Relaxed structures: WN

One point defect at a time was put into WN: N vacancy; W vacancy; O interstitial. The perfect cell has 36 atoms. Its lattice was held, and the atoms relaxed.

A neutral O interstitial in WN (P63mc), 36-atom cell, relaxed in PBE:
37
Lattice="-4.3744 -2.5255 6.4432 0 5.0511 6.4432 -4.3744 2.5255 -6.4432" pbc="T T T"
W -5.724 1.748 -4.367
W -4.376 4.084 -4.367
O -4.748 2.741 -1.807
W -7.379 0.76 -1.183
W -4.348 6.01 -1.183
W -4.316 0.796 -1.135
W -2.848 3.34 -1.135
W -1.485 0.857 -1.04
W -5.921 3.419 -0.287
N -5.888 1.479 0.066
N -4.224 4.359 0.066
N -2.957 1.707 0.211
W -5.83 1.671 2.047
W -4.362 4.213 2.047
W -2.946 1.701 2.26
W -7.302 4.216 2.356
N -4.502 0.796 3.275
N -7.2 0.866 3.268
N -5.745 3.317 3.339
N -2.94 3.501 3.275
N -4.35 5.803 3.268
N -2.604 1.504 4.499
W -4.386 0.871 5.332
W -5.761 3.326 5.338
W -2.947 3.363 5.332
N -7.209 4.162 6.513
N -4.36 -0.741 6.567
N -5.856 1.658 6.593
N -1.538 4.146 6.567
N -4.364 4.242 6.593
N -3.17 1.83 6.819
W -7.286 4.207 8.497
W -5.783 1.716 8.614
W -4.378 4.15 8.614
N -4.401 0.569 9.781
N -5.932 3.425 9.822
N -2.694 3.527 9.781
